Relaxed structures: LiSr2ReO6

A uniaxial stress strained LiSr2ReO6 along [111]. Positive strain is tensile. The atoms and the rest of the lattice relaxed, so that the only stress is the imposed one.

LiSr2ReO6 (Fm-3m), unstable to distortion according to a learned potential, relaxed in r2SCAN:
{"group": "Fm-3m", "cell": {"a": 7.848}, "sites": [["Li", "4b", 0, 0, 0.5], ["O", "24e", 0, 0, 0.2383], ["Re", "4a", 0, 0, 0], ["Sr", "8c", 0.25, 0.25, 0.25]]}

LiSr2ReO6 (Fm-3m), unstable to distortion according to a learned potential, relaxed in r2SCAN+SOC:
{"group": "Fm-3m", "cell": {"a": 7.847}, "sites": [["Li", "4b", 0, 0, 0.5], ["O", "24e", 0, 0, 0.2382], ["Re", "4a", 0, 0, 0], ["Sr", "8c", 0.25, 0.25, 0.25]]}

LiSr2ReO6 (Fm-3m), +1% uniaxial strain along [111], relaxed in r2SCAN:
{"group": "R-3m", "cell": {"a": 5.538, "c": 13.729}, "sites": [["Li", "3b", 0, 0, 0.5], ["O", "18h", 0.0153, 0.5076, 0.7456], ["Re", "3a", 0, 0, 0], ["Sr", "6c", 0, 0, 0.2497]]}

LiSr2ReO6 (Fm-3m), +1% uniaxial strain along [111], relaxed in PBEsol:
{"group": "R-3m", "cell": {"a": 5.509, "c": 13.66}, "sites": [["Li", "3b", 0, 0, 0.5], ["O", "18h", 0.0134, 0.5067, 0.746], ["Re", "3a", 0, 0, 0], ["Sr", "6c", 0, 0, 0.2497]]}

LiSr2ReO6 (Fm-3m), +1% uniaxial strain along [111], relaxed in r2SCAN+SOC:
{"group": "R-3m", "cell": {"a": 5.537, "c": 13.727}, "sites": [["Li", "3b", 0, 0, 0.5], ["O", "18h", 0.0154, 0.5077, 0.7456], ["Re", "3a", 0, 0, 0], ["Sr", "6c", 0, 0, 0.2496]]}

LiSr2ReO6 (Fm-3m), +2% uniaxial strain along [111], relaxed in r2SCAN:
{"group": "R-3m", "cell": {"a": 5.527, "c": 13.865}, "sites": [["Li", "3b", 0, 0, 0.5], ["O", "18h", 0.015, 0.5075, 0.7451], ["Re", "3a", 0, 0, 0], ["Sr", "6c", 0, 0, 0.2494]]}

LiSr2ReO6 (Fm-3m), +2% uniaxial strain along [111], relaxed in PBEsol:
{"group": "R-3m", "cell": {"a": 5.498, "c": 13.795}, "sites": [["Li", "3b", 0, 0, 0.5], ["O", "18h", 0.013, 0.5065, 0.7455], ["Re", "3a", 0, 0, 0], ["Sr", "6c", 0, 0, 0.2495]]}

LiSr2ReO6 (Fm-3m), +2% uniaxial strain along [111], relaxed in r2SCAN+SOC:
{"group": "R-3m", "cell": {"a": 5.526, "c": 13.863}, "sites": [["Li", "3b", 0, 0, 0.5], ["O", "18h", 0.015, 0.5075, 0.745], ["Re", "3a", 0, 0, 0], ["Sr", "6c", 0, 0, 0.2494]]}

LiSr2ReO6 (Fm-3m), +3% uniaxial strain along [111], relaxed in r2SCAN:
{"group": "R-3m", "cell": {"a": 5.516, "c": 14.001}, "sites": [["Li", "3b", 0, 0, 0.5], ["O", "18h", 0.0146, 0.5073, 0.7445], ["Re", "3a", 0, 0, 0], ["Sr", "6c", 0, 0, 0.2493]]}

LiSr2ReO6 (Fm-3m), +3% uniaxial strain along [111], relaxed in PBEsol:
{"group": "R-3m", "cell": {"a": 5.487, "c": 13.93}, "sites": [["Li", "3b", 0, 0, 0.5], ["O", "18h", 0.0127, 0.5063, 0.745], ["Re", "3a", 0, 0, 0], ["Sr", "6c", 0, 0, 0.2494]]}

LiSr2ReO6 (Fm-3m), +3% uniaxial strain along [111], relaxed in r2SCAN+SOC:
{"group": "R-3m", "cell": {"a": 5.516, "c": 13.999}, "sites": [["Li", "3b", 0, 0, 0.5], ["O", "18h", 0.0147, 0.5073, 0.7445], ["Re", "3a", 0, 0, 0], ["Sr", "6c", 0, 0, 0.2493]]}

LiSr2ReO6 (Fm-3m), +3% uniaxial strain along [111], other dimensions held, relaxed in r2SCAN:
{"group": "R-3m", "cell": {"a": 5.549, "c": 14.001}, "sites": [["Li", "3b", 0, 0, 0.5], ["O", "18h", 0.0159, 0.508, 0.7445], ["Re", "3a", 0, 0, 0], ["Sr", "6c", 0, 0, 0.2496]]}

LiSr2ReO6 (Fm-3m), +3% uniaxial strain along [111], other dimensions held, relaxed in PBEsol:
{"group": "R-3m", "cell": {"a": 5.521, "c": 13.93}, "sites": [["Li", "3b", 0, 0, 0.5], ["O", "18h", 0.014, 0.507, 0.7449], ["Re", "3a", 0, 0, 0], ["Sr", "6c", 0, 0, 0.2496]]}

LiSr2ReO6 (Fm-3m), +3% uniaxial strain along [111], other dimensions held, relaxed in r2SCAN+SOC:
{"group": "R-3m", "cell": {"a": 5.549, "c": 13.999}, "sites": [["Li", "3b", 0, 0, 0.5], ["O", "18h", 0.016, 0.508, 0.7445], ["Re", "3a", 0, 0, 0], ["Sr", "6c", 0, 0, 0.2496]]}
